Relaxed structures: CaAlAsO

Films of CaAlAsO with (11-20) faces were cut to different thicknesses. Each has the bulk's composition, and bare surfaces. Indices refer to the conventional cell of the ordered crystal (P63mc). The in-plane lattice was held at the bulk's, and all atoms relaxed.

CaAlAsO (P63mc), relaxed in r2SCAN+D3(BJ):
{"group": "P6_3mc", "cell": {"a": 3.879, "c": 11.2}, "sites": [["Al", "2a", 0, 0, 0.2808], ["As", "2b", "1/3", "2/3", 0.6972], ["Ca", "2b", "1/3", "2/3", 0.001], ["O", "2a", 0, 0, 0.4368]]}

The (11-20) surface of CaAlAsO (P63mc), 3.9 Å film, relaxed in HSE06:
16
Lattice="11.3296 0 0 0 6.7508 0 0 0 14.9407" pbc="T T F"
As 3.49 1.006 6.204
As 9.155 5.745 6.204
Ca 11.172 1.153 6.752
Ca 5.508 5.598 6.752
O 0.811 3.109 6.862
O 6.476 3.642 6.862
Al 2.475 2.949 7.133
Al 8.14 3.802 7.133
Al 8.14 0.427 7.808
Al 2.475 6.324 7.808
O 6.476 0.267 8.078
O 0.811 6.484 8.078
Ca 5.508 2.223 8.189
Ca 11.172 4.528 8.189
As 9.155 2.369 8.736
As 3.49 4.381 8.736

The (11-20) surface of CaAlAsO (P63mc), 3.9 Å film, relaxed in PBEsol:
16
Lattice="11.2144 0 0 0 6.7227 0 0 0 14.9407" pbc="T T F"
As 3.471 1.012 6.19
As 9.078 5.711 6.19
Ca 11.058 1.16 6.744
Ca 5.451 5.563 6.744
O 0.781 3.122 6.848
O 6.388 3.6 6.848
Al 2.456 2.953 7.132
Al 8.063 3.77 7.132
Al 8.063 0.408 7.808
Al 2.456 6.314 7.808
O 6.388 0.239 8.093
O 0.781 6.484 8.093
Ca 5.451 2.202 8.197
Ca 11.058 4.521 8.197
As 9.078 2.35 8.75
As 3.471 4.373 8.75

The (11-20) surface of CaAlAsO (P63mc), 3.9 Å film, relaxed in r2SCAN:
16
Lattice="11.2806 0 0 0 6.7495 0 0 0 14.9407" pbc="T T F"
As 3.48 1.018 6.214
As 9.12 5.731 6.214
Ca 11.127 1.158 6.729
Ca 5.487 5.591 6.729
O 0.799 3.129 6.852
O 6.439 3.62 6.852
Al 2.465 2.962 7.128
Al 8.105 3.787 7.128
Al 8.105 0.413 7.813
Al 2.465 6.337 7.813
O 6.439 0.245 8.089
O 0.799 6.504 8.089
Ca 5.487 2.216 8.211
Ca 11.127 4.533 8.211
As 9.12 2.357 8.727
As 3.48 4.393 8.727

The (11-20) surface of CaAlAsO (P63mc), 3.9 Å film, relaxed in r2SCAN+D3(BJ):
16
Lattice="11.1986 0 0 0 6.7194 0 0 0 14.9407" pbc="T T F"
As 3.454 1.017 6.202
As 9.053 5.702 6.202
Ca 11.05 1.161 6.712
Ca 5.451 5.559 6.712
O 0.787 3.139 6.836
O 6.386 3.58 6.836
Al 2.45 2.964 7.119
Al 8.049 3.756 7.119
Al 8.049 0.396 7.822
Al 2.45 6.323 7.822
O 6.386 0.221 8.105
O 0.787 6.499 8.105
Ca 5.451 2.199 8.228
Ca 11.05 4.52 8.228
As 9.053 2.343 8.738
As 3.454 4.377 8.738

The (11-20) surface of CaAlAsO (P63mc), 5.8 Å film, relaxed in HSE06:
24
Lattice="11.3296 0 0 0 6.7508 0 0 0 16.8813" pbc="T T F"
As 3.295 0.834 6.236
As 8.96 5.917 6.236
Ca 0.049 1.018 6.603
Ca 5.714 5.732 6.603
O 0.785 3.106 6.796
O 6.45 3.645 6.796
Al 2.469 2.934 6.866
Al 8.134 3.817 6.866
Al 2.495 0.023 8.441
O 6.394 0.072 8.441
Ca 5.616 2.294 8.441
As 9.15 2.259 8.441
As 3.485 4.492 8.441
Ca 11.281 4.456 8.441
O 0.729 6.679 8.441
Al 8.16 6.727 8.441
Al 2.469 2.934 10.016
Al 8.134 3.817 10.016
O 0.785 3.106 10.085
O 6.45 3.645 10.085
Ca 0.049 1.018 10.278
Ca 5.714 5.732 10.278
As 3.295 0.834 10.646
As 8.96 5.917 10.646

The (11-20) surface of CaAlAsO (P63mc), 5.8 Å film, relaxed in PBEsol:
24
Lattice="11.2144 0 0 0 6.7227 0 0 0 16.8813" pbc="T T F"
As 3.267 0.83 6.228
As 8.875 5.893 6.228
Ca 0.048 1.026 6.611
Ca 5.655 5.697 6.611
O 0.756 3.111 6.802
O 6.363 3.612 6.802
Al 2.453 2.933 6.876
Al 8.061 3.79 6.876
Al 2.48 0.052 8.441
O 6.308 0.057 8.441
As 9.084 2.224 8.441
Ca 5.554 2.27 8.441
As 3.477 4.499 8.441
Ca 11.161 4.453 8.441
O 0.701 6.666 8.441
Al 8.087 6.671 8.441
Al 2.453 2.933 10.005
Al 8.061 3.79 10.005
O 0.756 3.111 10.079
O 6.363 3.612 10.079
Ca 0.048 1.026 10.27
Ca 5.655 5.697 10.27
As 3.267 0.83 10.654
As 8.875 5.893 10.654

The (11-20) surface of CaAlAsO (P63mc), 5.8 Å film, relaxed in r2SCAN:
24
Lattice="11.2806 0 0 0 6.7495 0 0 0 16.8813" pbc="T T F"
As 3.295 0.855 6.244
As 8.935 5.895 6.244
Ca 0.04 1.03 6.6
Ca 5.68 5.719 6.6
O 0.773 3.123 6.794
O 6.413 3.626 6.794
Al 2.46 2.951 6.862
Al 8.1 3.799 6.862
Al 2.493 0.034 8.441
O 6.366 0.055 8.441
As 9.116 2.248 8.441
Ca 5.581 2.276 8.441
As 3.476 4.501 8.441
Ca 11.221 4.474 8.441
O 0.725 6.695 8.441
Al 8.134 6.715 8.441
Al 2.46 2.951 10.019
Al 8.1 3.799 10.019
O 0.773 3.123 10.087
O 6.413 3.626 10.087
Ca 0.04 1.03 10.282
Ca 5.68 5.719 10.282
As 3.295 0.855 10.637
As 8.935 5.895 10.637

The (11-20) surface of CaAlAsO (P63mc), 5.8 Å film, relaxed in r2SCAN+D3(BJ):
24
Lattice="11.1986 0 0 0 6.7194 0 0 0 16.8813" pbc="T T F"
As 3.277 0.859 6.242
As 8.876 5.861 6.242
Ca 0.039 1.031 6.594
Ca 5.638 5.688 6.594
O 0.759 3.128 6.784
O 6.358 3.592 6.784
Al 2.444 2.954 6.857
Al 8.044 3.766 6.857
Al 2.481 0.046 8.441
O 6.315 0.041 8.441
As 9.057 2.229 8.441
Ca 5.534 2.253 8.441
As 3.457 4.49 8.441
Ca 11.133 4.466 8.441
O 0.716 6.678 8.441
Al 8.08 6.673 8.441
Al 2.444 2.954 10.025
Al 8.044 3.766 10.025
O 0.759 3.128 10.097
O 6.358 3.592 10.097
Ca 0.039 1.031 10.288
Ca 5.638 5.688 10.288
As 3.277 0.859 10.639
As 8.876 5.861 10.639

The (11-20) surface of CaAlAsO (P63mc), 7.8 Å film, relaxed in HSE06:
32
Lattice="11.3296 0 0 0 6.7508 0 0 0 18.822" pbc="T T F"
As 3.331 0.888 6.188
As 8.996 5.862 6.188
Ca 11.295 1.048 6.657
Ca 5.63 5.703 6.657
O 0.779 3.078 6.89
O 6.444 3.672 6.89
Al 2.466 2.92 6.958
Al 8.13 3.831 6.958
Al 2.496 0.005 8.309
Al 8.16 6.746 8.309
Ca 5.663 2.251 8.427
Ca 11.328 4.5 8.427
O 6.414 0.025 8.452
As 9.118 2.261 8.481
As 3.454 4.49 8.481
O 0.749 6.726 8.452
As 3.454 1.115 10.341
As 9.118 5.636 10.341
Ca 11.328 1.125 10.395
O 0.749 3.351 10.37
O 6.414 3.4 10.37
Ca 5.663 5.626 10.395
Al 2.496 3.38 10.513
Al 8.16 3.371 10.513
O 6.444 0.297 11.932
Al 8.13 0.456 11.864
Al 2.466 6.295 11.864
O 0.779 6.454 11.932
Ca 5.63 2.327 12.165
Ca 11.295 4.423 12.165
As 8.996 2.487 12.634
As 3.331 4.264 12.634

The (11-20) surface of CaAlAsO (P63mc), 7.8 Å film, relaxed in PBEsol:
32
Lattice="11.2144 0 0 0 6.7227 0 0 0 18.822" pbc="T T F"
As 3.301 0.877 6.177
As 8.908 5.846 6.177
Ca 11.178 1.047 6.667
Ca 5.571 5.675 6.667
O 0.75 3.075 6.899
O 6.357 3.647 6.899
Al 2.449 2.908 6.973
Al 8.056 3.815 6.973
Al 2.478 0.019 8.309
Al 8.085 6.704 8.309
Ca 5.608 2.234 8.437
Ca 0.001 4.489 8.437
O 6.326 0.015 8.458
As 9.048 2.24 8.49
As 3.44 4.482 8.49
O 0.719 6.707 8.458
As 3.44 1.121 10.332
As 9.048 5.602 10.332
Ca 0.001 1.128 10.385
O 0.719 3.346 10.364
O 6.326 3.377 10.364
Ca 5.608 5.595 10.385
Al 8.085 3.343 10.513
Al 2.478 3.38 10.513
Al 8.056 0.454 11.849
Al 2.449 6.269 11.849
O 6.357 0.286 11.923
O 0.75 6.437 11.923
Ca 5.571 2.314 12.155
Ca 11.178 4.409 12.155
As 8.908 2.484 12.645
As 3.301 4.238 12.645

The (11-20) surface of CaAlAsO (P63mc), 7.8 Å film, relaxed in r2SCAN:
32
Lattice="11.2806 0 0 0 6.7495 0 0 0 18.822" pbc="T T F"
As 3.332 0.904 6.203
As 8.972 5.846 6.203
Ca 11.241 1.055 6.653
Ca 5.6 5.695 6.653
Al 2.456 2.936 6.946
O 0.766 3.093 6.878
O 6.407 3.656 6.878
Al 8.096 3.813 6.946
Al 2.491 0.013 8.315
Al 8.132 6.737 8.315
Ca 5.63 2.24 8.425
Ca 11.271 4.509 8.425
O 6.383 0.012 8.456
As 9.082 2.254 8.473
As 3.442 4.496 8.473
O 0.742 6.737 8.456
As 3.442 1.121 10.349
As 9.082 5.628 10.349
Ca 11.271 1.135 10.397
O 0.742 3.362 10.366
O 6.383 3.387 10.366
Ca 5.63 5.615 10.397
Al 2.491 3.387 10.507
Al 8.132 3.362 10.507
O 6.407 0.282 11.944
Al 8.096 0.439 11.876
Al 2.456 6.311 11.876
O 0.766 6.468 11.944
Ca 5.6 2.32 12.169
Ca 11.241 4.43 12.169
As 8.972 2.471 12.619
As 3.332 4.279 12.619

The (11-20) surface of CaAlAsO (P63mc), 7.8 Å film, relaxed in r2SCAN+D3(BJ):
32
Lattice="11.1986 0 0 0 6.7194 0 0 0 18.822" pbc="T T F"
As 3.31 0.902 6.203
As 8.909 5.818 6.203
Ca 11.161 1.052 6.647
Ca 5.562 5.667 6.647
Al 2.44 2.936 6.938
O 0.753 3.097 6.862
O 6.352 3.622 6.862
Al 8.04 3.783 6.938
Al 2.478 0.02 8.318
Al 8.077 6.699 8.318
Ca 5.586 2.224 8.426
Ca 11.185 4.495 8.426
O 6.33 0.004 8.459
As 9.022 2.24 8.475
As 3.423 4.479 8.475
O 0.731 6.715 8.459
As 3.423 1.12 10.347
As 9.022 5.6 10.347
Ca 11.185 1.136 10.396
O 0.731 3.356 10.363
O 6.33 3.364 10.363
Ca 5.586 5.584 10.396
Al 8.077 3.34 10.504
Al 2.478 3.38 10.504
Al 8.04 0.424 11.884
Al 2.44 6.296 11.884
O 6.352 0.263 11.96
O 0.753 6.457 11.96
Ca 5.562 2.307 12.175
Ca 11.161 4.412 12.175
As 8.909 2.458 12.619
As 3.31 4.261 12.619

The (11-20) surface of CaAlAsO (P63mc), 9.7 Å film, relaxed in HSE06:
40
Lattice="11.3296 0 0 0 6.7508 0 0 0 20.7626" pbc="T T F"
As 3.31 0.885 6.197
As 8.975 5.866 6.197
Ca 11.319 1.033 6.647
Ca 5.654 5.718 6.647
O 0.774 3.077 6.922
O 6.439 3.673 6.922
Al 2.462 2.929 6.952
Al 8.127 3.822 6.952
Al 2.484 0.008 8.335
Al 8.149 6.743 8.335
As 9.151 2.233 8.432
As 3.486 4.518 8.432
O 6.398 0.045 8.467
Ca 5.611 2.252 8.45
Ca 11.276 4.498 8.45
O 0.733 6.706 8.467
Ca 0.095 1.141 10.381
As 3.375 1.091 10.381
O 6.423 3.335 10.381
O 0.758 3.416 10.381
Al 2.498 3.386 10.381
Al 8.162 3.365 10.381
Ca 5.759 5.61 10.381
As 9.039 5.66 10.381
O 6.398 0.045 12.296
As 9.151 2.233 12.331
Ca 5.611 2.252 12.312
As 3.486 4.518 12.331
Ca 11.276 4.498 12.312
O 0.733 6.706 12.296
Al 2.484 0.008 12.428
Al 8.149 6.743 12.428
Al 2.462 2.929 13.81
O 0.774 3.077 13.841
O 6.439 3.673 13.841
Al 8.127 3.822 13.81
Ca 11.319 1.033 14.115
Ca 5.654 5.718 14.115
As 3.31 0.885 14.565
As 8.975 5.866 14.565

The (11-20) surface of CaAlAsO (P63mc), 9.7 Å film, relaxed in PBEsol:
40
Lattice="11.2144 0 0 0 6.7227 0 0 0 20.7626" pbc="T T F"
As 3.28 0.873 6.192
As 8.887 5.85 6.192
Ca 11.204 1.03 6.661
Ca 5.597 5.692 6.661
O 0.745 3.073 6.937
O 6.353 3.65 6.937
Al 2.446 2.916 6.973
Al 8.053 3.806 6.973
Al 2.466 0.019 8.337
Al 8.073 6.704 8.337
As 9.084 2.212 8.444
As 3.477 4.511 8.444
O 6.309 0.039 8.477
Ca 5.552 2.236 8.464
Ca 11.159 4.486 8.464
O 0.702 6.684 8.477
Ca 0.096 1.143 10.381
As 3.358 1.089 10.381
O 6.332 3.315 10.381
Al 8.085 3.344 10.381
O 0.725 3.408 10.381
Al 2.477 3.379 10.381
Ca 5.703 5.58 10.381
As 8.965 5.633 10.381
O 6.309 0.039 12.286
Ca 5.552 2.236 12.299
As 9.084 2.212 12.319
As 3.477 4.511 12.319
Ca 11.159 4.486 12.299
O 0.702 6.684 12.286
Al 2.466 0.019 12.425
Al 8.073 6.704 12.425
Al 2.446 2.916 13.79
O 0.745 3.073 13.826
O 6.353 3.65 13.826
Al 8.053 3.806 13.79
Ca 11.204 1.03 14.102
Ca 5.597 5.692 14.102
As 3.28 0.873 14.57
As 8.887 5.85 14.57

The (11-20) surface of CaAlAsO (P63mc), 9.7 Å film, relaxed in r2SCAN:
40
Lattice="11.2806 0 0 0 6.7495 0 0 0 20.7626" pbc="T T F"
As 3.309 0.898 6.208
As 8.949 5.852 6.208
Ca 11.264 1.038 6.641
Ca 5.623 5.712 6.641
Al 2.453 2.941 6.943
O 0.762 3.09 6.912
O 6.403 3.66 6.912
Al 8.093 3.809 6.943
Al 2.481 0.013 8.337
Al 8.121 6.737 8.337
As 9.114 2.229 8.432
As 3.473 4.521 8.432
O 6.367 0.036 8.466
Ca 5.582 2.244 8.451
Ca 11.222 4.505 8.451
O 0.727 6.714 8.466
Ca 0.084 1.144 10.381
As 3.366 1.095 10.381
O 6.389 3.332 10.381
O 0.748 3.418 10.381
Al 2.491 3.388 10.381
Al 8.131 3.362 10.381
Ca 5.724 5.606 10.381
As 9.006 5.654 10.381
O 6.367 0.036 12.297
Ca 5.582 2.244 12.312
As 9.114 2.229 12.331
As 3.473 4.521 12.331
Ca 11.222 4.505 12.312
O 0.727 6.714 12.297
Al 2.481 0.013 12.425
Al 8.121 6.737 12.425
Al 2.453 2.941 13.82
Al 8.093 3.809 13.82
O 0.762 3.09 13.851
O 6.403 3.66 13.851
Ca 11.264 1.038 14.122
Ca 5.623 5.712 14.122
As 3.309 0.898 14.555
As 8.949 5.852 14.555

The (11-20) surface of CaAlAsO (P63mc), 9.7 Å film, relaxed in r2SCAN+D3(BJ):
40
Lattice="11.1986 0 0 0 6.7194 0 0 0 20.7626" pbc="T T F"
As 3.289 0.896 6.211
As 8.888 5.823 6.211
Ca 11.184 1.036 6.638
Ca 5.584 5.684 6.638
Al 2.438 2.941 6.939
O 0.749 3.093 6.899
O 6.348 3.626 6.899
Al 8.037 3.779 6.939
Al 2.468 0.019 8.342
Al 8.067 6.701 8.342
As 9.053 2.216 8.438
As 3.454 4.503 8.438
O 6.316 0.029 8.469
Ca 5.537 2.228 8.454
Ca 11.137 4.491 8.454
O 0.717 6.691 8.469
Ca 0.076 1.14 10.381
As 3.35 1.092 10.381
O 6.334 3.315 10.381
Al 8.074 3.344 10.381
O 0.735 3.405 10.381
Al 2.475 3.375 10.381
Ca 5.675 5.58 10.381
As 8.949 5.628 10.381
O 6.316 0.029 12.293
Ca 5.537 2.228 12.308
As 9.053 2.216 12.324
As 3.454 4.503 12.324
Ca 11.137 4.491 12.308
O 0.717 6.691 12.293
Al 2.468 0.019 12.421
Al 8.067 6.701 12.421
Al 2.438 2.941 13.824
Al 8.037 3.779 13.824
O 0.749 3.093 13.864
O 6.348 3.626 13.864
Ca 11.184 1.036 14.125
Ca 5.584 5.684 14.125
As 3.289 0.896 14.552
As 8.888 5.823 14.552
